MgCo2Pb (P4/mmm)

This crystal was modelled from MgCo2Sn (P4/mmm) by replacing Sn by Pb.

Method
The geometry is from PBEsol (VASP, 500 eV cutoff) under symmetry constraints. Values from the machine-learned potential MACE-MPA-0, r2SCAN (GPAW) and mBEEF (VASP) follow a separate relaxation.

Computing times, on virtual CPUs of a shared Intel Xeon server
Method | k-points | One run
PBEsol (VASP) | 10×10×13 | not given
r2SCAN (GPAW) | 10×10×13 | 2 min on 6 CPUs
mBEEF (VASP) | 10×10×13 | not given
MACE-MPA-0 | n/a | under 1 s on 1 CPU
PBEsol+DMFT (w2dynamics) | 18×14×14 | not given
One run is the wall time to compute the 4-atom cell from scratch, at fixed geometry with those k-points, plus any analysis of its bands, orbitals and charges, which differs between methods. DMFT's k-points and times are for primitive cells, which can have fewer atoms, and one run covers its bands and all the iterations of its loop.

The properties listed below are for a state with no moment on Co. The Fermi velocity is from interpolated bands, which at times puts it 10 to 20% too low. mBEEF is a meta-GGA that was fitted to molecules, solids and adsorption together. The density of states is a broadened average over interpolated bands, and can be 20% or more from the value at the Fermi level itself.

Structure
The crystal is tetragonal, P4/mmm (No. 123), with a = 4.183 Å, c = 3.319 Å. Its sites are Mg 1a (0, 0, 0); Co 2e (0, 1/2, 1/2); Pb 1c (1/2, 1/2, 0).

Stability
At 0 K, PBEsol finds no imaginary vibration at the zone centre. In PBEsol it is unstable against its elements.

Properties
Property | PBEsol | MACE-MPA-0 | r2SCAN | mBEEF
Formation energy (eV/atom) | 0.253 | 0.279 | 0.402 | 0.263
Volume per atom (Å³) | 14.52 | 15.35 | 14.69 | 14.47
Bulk modulus (GPa) | 128 | 98 | 129 | n/a
Density of states at E_F (states/eV per atom) | 0.62 | n/a | 0.52 | 0.52
Shear modulus (GPa) | 63 | 49 | 64 | n/a
Debye temperature from elasticity (K) | 342 | 304 | 346 | n/a
Highest phonon at Γ (cm⁻¹) | 309 | 266 | n/a | n/a
Mean Fermi velocity (10⁵ m/s) | 2.3 | n/a | 2.5 | 2.5

It has no band gap in PBEsol, and the states at the Fermi level are mainly Co d. Dynamical mean-field theory (PBEsol+DMFT in w2dynamics; U = 7.3 eV and J = 0.88 eV on Co d) describes the paramagnet at 600 K. Such results depend on U and J. The paramagnet is a Fermi liquid. It has a mass enhancement of 1.7 and no large unscreened d moment.